Computed properties of In2Al2GeO8 (C2/m)

In2Al2GeO8 was derived from In2Ga2GeO8 (C2/m; itself made from Ga4GeO8 by substitution) by replacing Ga by Al.

VASP relaxed the cell in r2SCAN, with PBE PAW potentials (O, Al, Ge_d, In_d), a 520 eV cutoff, Gaussian smearing of 0.02 eV. That geometry also served for the hybrid HSE06@PBE (GPAW). A copy was also relaxed with PBEsol (VASP).

Computing times, on virtual CPUs of a shared Intel Xeon server
Method | k-points | One run
r2SCAN (VASP) | 8×8×8 | not given
PBEsol (VASP) | 8×8×8 | not given
r2SCAN+rVV10 (VASP) | 8×8×8 | not given
HSE06@PBE (GPAW) | 4×4×4 | 25 min on 8 CPUs
One run is the wall time to compute the 13-atom cell from scratch, at fixed geometry with those k-points, plus any analysis of its bands, orbitals and charges, which differs between methods.

The crystal is monoclinic (C2/m). Its primitive cell in fractional coordinates:
a, b, c = 3.101, 6.566, 8.094 Å; α, β, γ = 80.99°, 101.04°, 103.66°
O 0.9126 0.5238 0.3015
O 0.0874 0.4762 0.6985
O 0.4633 0.8322 0.0945
O 0.5367 0.1678 0.9055
O 0.6387 0.8227 0.4546
O 0.8353 0.8561 0.8145
O 0.1647 0.1439 0.1855
O 0.3613 0.1773 0.5454
Al 0.4727 0.6611 0.2844
Al 0.5273 0.3389 0.7156
Ge 0 0 0
In 0.7663 0.1796 0.353
In 0.2337 0.8204 0.647

Al has 4 O at 1.76 to 1.79 Å; In has 6 O at 2.07 to 2.33 Å; Ge has 6 O at 1.83 to 1.98 Å.

At 0 K, the machine-learned potential MACE-MPA-0 finds no imaginary vibration in a supercell of 26 atoms.

Property | r2SCAN | HSE06@PBE | PBEsol
Band gap (eV) | 2.94 | 4.04 | 2.19
Formation energy (eV/atom) | −2.400 | n/a | −2.210
Volume per atom (Å³) | 12.01 | n/a | 12.05
Harmonic-mean electron mass (m_e) | 0.315 | n/a | 0.294

In r2SCAN the gap is direct; the valence edge is mainly O p; the conduction edge is mainly O s and In s.